Monoclinic Ge7SSe3Te3 from first principles

Ge7SSe3Te3 was built from Pb7SSe3Te3 (Cm; itself made from PbSe by substitution) by replacing Pb by Ge.

How was it computed?
VASP relaxed the cell in r2SCAN, with PBE PAW potentials (S, Ge_d, Se, Te), a 500 eV cutoff, Gaussian smearing of 0.1 eV. A copy was also relaxed with PBEsol (VASP) and the machine-learned potential PET-OMat-S.

Computing times, on virtual CPUs of a shared Intel Xeon server
Method | k-points | One run
r2SCAN (VASP) | 7×7×4 | not given
r2SCAN (GPAW) | 7×7×4 | 10 min on 8 CPUs
PBEsol (VASP) | 7×7×4 | not given
PET-OMat-S | n/a | under 1 s on 1 CPU
One run is the wall time to compute the 14-atom cell from scratch, at fixed geometry with those k-points, plus any analysis of its bands, orbitals and charges, which differs between methods.

A machine-learned potential finds that this structure, once disturbed, distorts and gains at least 10 meV per atom. Spin-orbit coupling is left out of the properties listed below, though the crystal holds Te. The formation energy's elemental references include the S8 molecule.

Where are the atoms?
The crystal is monoclinic (Cm). Its primitive cell in extended XYZ format, in Å:
14
Lattice="-6.8378 -2.9111 0.1962 -6.8378 2.9111 0.1962 1.6454 0 -8.8765" pbc="T T T"
S -11.885 0 -2.218
Se -6.61 0 0.091
Se -2.478 0 -1.234
Se -9.209 0 -7.426
Te -3.789 0 -4.978
Te 0.332 0 -6.373
Te -7.884 0 -3.596
Ge -0.19 0 -0.02
Ge -6.928 0 -6.203
Ge -1.415 0 -3.587
Ge -9.813 0 -0.94
Ge -2.707 0 -7.536
Ge -10.963 0 -4.474
Ge -5.481 0 -2.215

What does the calculation predict?
Method | Band gap (eV) | Formation energy (eV/atom) | Volume per atom (Å³) | Harmonic-mean electron mass (m_e)
r2SCAN | 0.49 | −0.087 | 25.11 | 0.178
PBEsol | 0.14 | −0.158 | 23.49 | n/a
PET-OMat-S | n/a | −0.150 | 25.48 | n/a

In r2SCAN the gap is indirect; the valence edge is mainly Te p and Ge s.

What is known of its stability?
At 0 K, PET-OMat-S finds it unstable, with imaginary vibration at the zone centre (down to 97i cm⁻¹).